Relaxed structures: SnP3

Films of SnP3 with (10-11) faces were cut to different thicknesses. Each has the bulk's composition, and bare surfaces. The in-plane lattice was held at the bulk's, and all atoms relaxed.

The (10-11) surface of SnP3 (R-3m), 5.4 Å film, relaxed in PBEsol (VASP):
8
Lattice="5.4679 0.002 0 -0.4793 5.4469 0 0 0 15.8065" pbc="T T F"
P 1.192 3.917 6.534
Sn 4.368 1.009 6.709
P 1.745 0.676 6.824
P 4.468 3.651 6.824
P 1.482 0.917 8.983
P 4.206 3.891 8.983
Sn 1.583 3.559 9.098
P 4.759 0.651 9.272

The (10-11) surface of SnP3 (R-3m), 10.9 Å film, relaxed in PBEsol (VASP):
16
Lattice="5.4679 0.002 0 -0.4793 5.4469 0 0 0 21.2351" pbc="T T F"
Sn 4.568 0.826 6.514
P 1.357 3.766 6.68
P 1.952 0.499 6.985
P 4.663 3.46 6.985
P 4.98 0.448 9.238
P 1.727 0.681 9.189
P 4.462 3.669 9.189
Sn 1.843 3.321 9.305
Sn 4.589 0.806 11.93
P 1.969 0.459 12.046
P 4.705 3.447 12.046
P 1.452 3.679 11.997
P 1.769 0.667 14.25
P 4.48 3.628 14.25
P 5.075 0.362 14.555
Sn 1.864 3.301 14.722

The (10-11) surface of SnP3 (R-3m), 16.3 Å film, relaxed in PBEsol (VASP):
24
Lattice="5.4679 0.002 0 -0.4793 5.4469 0 0 0 26.6636" pbc="T T F"
Sn 4.48 0.906 6.272
P 1.276 3.84 6.693
P 1.89 0.583 6.956
P 4.574 3.515 6.956
P 1.664 0.751 9.131
P 4.387 3.725 9.131
P 4.909 0.514 9.212
Sn 1.78 3.378 9.312
Sn 4.753 0.657 11.873
P 1.597 3.546 11.984
P 2.135 0.316 12.216
P 4.862 3.294 12.216
P 2.051 0.393 14.447
P 4.778 3.371 14.447
P 5.316 0.141 14.679
Sn 2.16 3.03 14.79
Sn 5.133 0.309 17.351
P -0.219 2.934 17.533
P 2.004 3.173 17.452
P 2.047 5.409 17.533
P 2.339 0.172 19.708
P 5.023 3.104 19.708
P -0.31 5.292 19.97
Sn 2.433 2.781 20.391
